Relaxed structures: CuInSSe

One point defect at a time was put into CuInSSe: Cu vacancy; Se vacancy; In vacancy. The perfect cell has 32 atoms. Its lattice was held, and the atoms relaxed.

A neutral Cu vacancy in CuInSSe (Pmm2), 32-atom cell, relaxed in PBEsol (GPAW):
{"group": "Fmm2", "cell": {"a": 15.969, "b": 16.024, "c": 11.21}, "sites": [["Cu", "4a", 0, 0, 0.5083], ["Cu", "8b", 0.25, 0.25, 0.0104], ["Cu", "8c", 0, 0.248, 0.5123], ["Cu", "8d", 0.2461, 0, 0.0037], ["In", "16e", 0.1223, 0.1258, 0.24], ["In", "16e", 0.126, 0.1217, 0.7462], ["S", "8c", 0, 0.1236, 0.6099], ["S", "8c", 0, 0.1266, 0.1053], ["S", "16e", 0.2499, 0.1243, 0.6081], ["Se", "8d", 0.1167, 0, 0.8947], ["Se", "8d", 0.1258, 0, 0.3877], ["Se", "16e", 0.1251, 0.2498, 0.3891]]}

A neutral Se vacancy in CuInSSe (Pmm2), 32-atom cell, relaxed in PBEsol (GPAW):
{"group": "Fmm2", "cell": {"a": 15.969, "b": 16.024, "c": 11.21}, "sites": [["Cu", "8d", 0.1271, 0, 0.3822], ["Cu", "8d", 0.1459, 0, 0.9167], ["Cu", "16e", 0.1217, 0.2499, 0.3798], ["In", "8c", 0, 0.0918, 0.6194], ["In", "8c", 0, 0.1324, 0.1245], ["In", "16e", 0.2456, 0.1266, 0.6143], ["S", "16e", 0.1227, 0.1256, 0.478], ["S", "16e", 0.1246, 0.1276, 0.986], ["Se", "4a", 0, 0, 0.2619], ["Se", "8b", 0.25, 0.25, 0.2637], ["Se", "8c", 0, 0.2327, 0.755], ["Se", "8d", 0.2459, 0, 0.7595]]}

A neutral In vacancy in CuInSSe (Pmm2), 32-atom cell, relaxed in PBEsol (GPAW):
{"group": "Fmm2", "cell": {"a": 15.969, "b": 16.024, "c": 11.21}, "sites": [["Cu", "16e", 0.1169, 0.1249, 0.7558], ["Cu", "16e", 0.1266, 0.1218, 0.2626], ["In", "4a", 0, 0, 0.9967], ["In", "8b", 0.25, 0.25, 0.4928], ["In", "8c", 0, 0.24, 0.5001], ["In", "8d", 0.2445, 0, 0.4887], ["S", "8d", 0.1226, 0, 0.3593], ["S", "8d", 0.1246, 0, 0.861], ["S", "16e", 0.1238, 0.2499, 0.8583], ["Se", "8c", 0, 0.1085, 0.6284], ["Se", "8c", 0, 0.1281, 0.1396], ["Se", "16e", 0.2475, 0.1245, 0.6411]]}
